Relaxed structures: Ti3InN

The amount of Zr in Ti3InN was varied, by putting it in place of one Ti atom in cells of 40, 20 and 10 atoms. In each cell the atoms and the lattice relaxed.

Ti3InN (Pm-3m), relaxed in AM05 (ABINIT):
{"group": "Pm-3m", "cell": {"a": 4.15}, "sites": [["In", "1a", 0, 0, 0], ["N", "1b", 0.5, 0.5, 0.5], ["Ti", "3c", 0, 0.5, 0.5]]}

Ti3InN (Pm-3m), relaxed in BEEF-vdW (VASP):
{"group": "Pm-3m", "cell": {"a": 4.207}, "sites": [["In", "1a", 0, 0, 0], ["N", "1b", 0.5, 0.5, 0.5], ["Ti", "3c", 0, 0.5, 0.5]]}

Zr substituting for Ti in Ti3InN (Pm-3m), 4.17% Zr, relaxed in r2SCAN (our DFT code) (doubtful: the cells may differ in a second way, such as a distortion that only some of them made, so their differences needn't come from the stated change):
{"group": "P4/mmm", "cell": {"a": 8.231, "c": 8.753}, "sites": [["In", "4j", 0.2533, 0.2533, 0], ["In", "4k", 0.2509, 0.2509, 0.5], ["N", "2g", 0, 0, 0.2592], ["N", "2h", 0.5, 0.5, 0.2503], ["N", "4i", 0, 0.5, 0.2501], ["Ti", "1b", 0, 0, 0.5], ["Ti", "1c", 0.5, 0.5, 0], ["Ti", "1d", 0.5, 0.5, 0.5], ["Ti", "2e", 0, 0.5, 0.5], ["Ti", "2f", 0, 0.5, 0], ["Ti", "8s", 0, 0.2513, 0.2529], ["Ti", "8t", 0.2503, 0.5, 0.2509], ["Zr", "1a", 0, 0, 0]]}

Zr substituting for Ti in Ti3InN (Pm-3m), 4.17% Zr, relaxed in PBEsol (our DFT code):
{"group": "P4/mmm", "cell": {"a": 8.227, "c": 8.545}, "sites": [["In", "4j", 0.2533, 0.2533, 0], ["In", "4k", 0.2508, 0.2508, 0.5], ["N", "2g", 0, 0, 0.2596], ["N", "2h", 0.5, 0.5, 0.2502], ["N", "4i", 0, 0.5, 0.2501], ["Ti", "1b", 0, 0, 0.5], ["Ti", "1c", 0.5, 0.5, 0], ["Ti", "1d", 0.5, 0.5, 0.5], ["Ti", "2e", 0, 0.5, 0.5], ["Ti", "2f", 0, 0.5, 0], ["Ti", "8s", 0, 0.2512, 0.2531], ["Ti", "8t", 0.2502, 0.5, 0.2515], ["Zr", "1a", 0, 0, 0]]}

Zr substituting for Ti in Ti3InN (Pm-3m), 4.17% Zr, relaxed in BEEF-vdW (VASP):
{"group": "P4/mmm", "cell": {"a": 8.297, "c": 8.769}, "sites": [["In", "4j", 0.2534, 0.2534, 0], ["In", "4k", 0.2507, 0.2507, 0.5], ["N", "2g", 0, 0, 0.259], ["N", "2h", 0.5, 0.5, 0.2502], ["N", "4i", 0, 0.5, 0.25], ["Ti", "1b", 0, 0, 0.5], ["Ti", "1c", 0.5, 0.5, 0], ["Ti", "1d", 0.5, 0.5, 0.5], ["Ti", "2e", 0, 0.5, 0.5], ["Ti", "2f", 0, 0.5, 0], ["Ti", "8s", 0, 0.2513, 0.2528], ["Ti", "8t", 0.2503, 0.5, 0.2511], ["Zr", "1a", 0, 0, 0]]}

Zr substituting for Ti in Ti3InN (Pm-3m), 4.17% Zr, relaxed in r2SCAN+D3(BJ)-ATM (our DFT code) (doubtful: the cells may differ in a second way, such as a distortion that only some of them made, so their differences needn't come from the stated change):
{"group": "P4/mmm", "cell": {"a": 8.21, "c": 8.714}, "sites": [["In", "4j", 0.2534, 0.2534, 0], ["In", "4k", 0.2507, 0.2507, 0.5], ["N", "2g", 0, 0, 0.2593], ["N", "2h", 0.5, 0.5, 0.2503], ["N", "4i", 0, 0.5, 0.25], ["Ti", "1b", 0, 0, 0.5], ["Ti", "1c", 0.5, 0.5, 0], ["Ti", "1d", 0.5, 0.5, 0.5], ["Ti", "2e", 0, 0.5, 0.5], ["Ti", "2f", 0, 0.5, 0], ["Ti", "8s", 0, 0.2513, 0.2527], ["Ti", "8t", 0.2503, 0.5, 0.2512], ["Zr", "1a", 0, 0, 0]]}

Zr substituting for Ti in Ti3InN (Pm-3m), 4.17% Zr, relaxed in HSE06 (our DFT code) (doubtful: the cells may differ in a second way, such as a distortion that only some of them made, so their differences needn't come from the stated change):
{"group": "P4/mmm", "cell": {"a": 8.157, "c": 8.825}, "sites": [["In", "4j", 0.2535, 0.2535, 0], ["In", "4k", 0.2508, 0.2508, 0.5], ["N", "2g", 0, 0, 0.258], ["N", "2h", 0.5, 0.5, 0.2506], ["N", "4i", 0, 0.5, 0.2502], ["Ti", "1b", 0, 0, 0.5], ["Ti", "1c", 0.5, 0.5, 0], ["Ti", "1d", 0.5, 0.5, 0.5], ["Ti", "2e", 0, 0.5, 0.5], ["Ti", "2f", 0, 0.5, 0], ["Ti", "8s", 0, 0.2512, 0.2532], ["Ti", "8t", 0.2503, 0.5, 0.2509], ["Zr", "1a", 0, 0, 0]]}

Zr substituting for Ti in Ti3InN (Pm-3m), 8.33% Zr, relaxed in r2SCAN (our DFT code) (doubtful: the cells may differ in a second way, such as a distortion that only some of them made, so their differences needn't come from the stated change):
{"group": "I4/m", "cell": {"a": 8.213, "c": 8.885}, "sites": [["In", "8h", 0.2458, 0.7517, 0], ["N", "4d", 0, 0.5, 0.25], ["N", "4e", 0, 0, 0.2415], ["Ti", "2a", 0, 0, 0], ["Ti", "4c", 0, 0.5, 0], ["Ti", "16i", 0.0244, 0.251, 0.248], ["Zr", "2b", 0, 0, 0.5]]}

Zr substituting for Ti in Ti3InN (Pm-3m), 8.33% Zr, relaxed in PBEsol (our DFT code):
{"group": "I4/m", "cell": {"a": 8.198, "c": 8.707}, "sites": [["In", "8h", 0.2463, 0.7521, 0], ["N", "4d", 0, 0.5, 0.25], ["N", "4e", 0, 0, 0.2414], ["Ti", "2a", 0, 0, 0], ["Ti", "4c", 0, 0.5, 0], ["Ti", "16i", 0.0162, 0.2509, 0.2483], ["Zr", "2b", 0, 0, 0.5]]}

Zr substituting for Ti in Ti3InN (Pm-3m), 8.33% Zr, relaxed in BEEF-vdW (VASP):
{"group": "I4/m", "cell": {"a": 8.295, "c": 8.865}, "sites": [["In", "8h", 0.2462, 0.7521, 0], ["N", "4d", 0, 0.5, 0.25], ["N", "4e", 0, 0, 0.2418], ["Ti", "2a", 0, 0, 0], ["Ti", "4c", 0, 0.5, 0], ["Ti", "16i", 0.0173, 0.2509, 0.2483], ["Zr", "2b", 0, 0, 0.5]]}

Zr substituting for Ti in Ti3InN (Pm-3m), 8.33% Zr, relaxed in r2SCAN+D3(BJ)-ATM (our DFT code) (doubtful: the cells may differ in a second way, such as a distortion that only some of them made, so their differences needn't come from the stated change):
{"group": "I4/m", "cell": {"a": 8.189, "c": 8.853}, "sites": [["In", "8h", 0.2458, 0.7518, 0], ["N", "4d", 0, 0.5, 0.25], ["N", "4e", 0, 0, 0.2415], ["Ti", "2a", 0, 0, 0], ["Ti", "4c", 0, 0.5, 0], ["Ti", "16i", 0.0244, 0.2509, 0.2481], ["Zr", "2b", 0, 0, 0.5]]}

Zr substituting for Ti in Ti3InN (Pm-3m), 16.7% Zr, relaxed in r2SCAN (our DFT code) (doubtful: the cells may differ in a second way, such as a distortion that only some of them made, so their differences needn't come from the stated change):
{"group": "I4/mmm", "cell": {"a": 5.85, "c": 8.935}, "sites": [["In", "4c", 0, 0.5, 0], ["N", "4e", 0, 0, 0.2412], ["Ti", "2a", 0, 0, 0], ["Ti", "8f", 0.25, 0.25, 0.25], ["Zr", "2b", 0, 0, 0.5]]}

Zr substituting for Ti in Ti3InN (Pm-3m), 16.7% Zr, relaxed in PBEsol (our DFT code):
{"group": "I4/mmm", "cell": {"a": 5.825, "c": 8.792}, "sites": [["In", "4c", 0, 0.5, 0], ["N", "4e", 0, 0, 0.2412], ["Ti", "2a", 0, 0, 0], ["Ti", "8f", 0.25, 0.25, 0.25], ["Zr", "2b", 0, 0, 0.5]]}

Zr substituting for Ti in Ti3InN (Pm-3m), 16.7% Zr, relaxed in AM05 (ABINIT):
{"group": "I4/mmm", "cell": {"a": 5.829, "c": 8.786}, "sites": [["In", "4c", 0, 0.5, 0], ["N", "4e", 0, 0, 0.2414], ["Ti", "2a", 0, 0, 0], ["Ti", "8f", 0.25, 0.25, 0.25], ["Zr", "2b", 0, 0, 0.5]]}

Zr substituting for Ti in Ti3InN (Pm-3m), 16.7% Zr, relaxed in BEEF-vdW (VASP):
{"group": "I4/mmm", "cell": {"a": 5.897, "c": 8.945}, "sites": [["In", "4c", 0, 0.5, 0], ["N", "4e", 0, 0, 0.2414], ["Ti", "2a", 0, 0, 0], ["Ti", "8f", 0.25, 0.25, 0.25], ["Zr", "2b", 0, 0, 0.5]]}

Zr substituting for Ti in Ti3InN (Pm-3m), 16.7% Zr, relaxed in r2SCAN+D3(BJ)-ATM (our DFT code) (doubtful: the cells may differ in a second way, such as a distortion that only some of them made, so their differences needn't come from the stated change):
{"group": "I4/mmm", "cell": {"a": 5.834, "c": 8.899}, "sites": [["In", "4c", 0, 0.5, 0], ["N", "4e", 0, 0, 0.2411], ["Ti", "2a", 0, 0, 0], ["Ti", "8f", 0.25, 0.25, 0.25], ["Zr", "2b", 0, 0, 0.5]]}
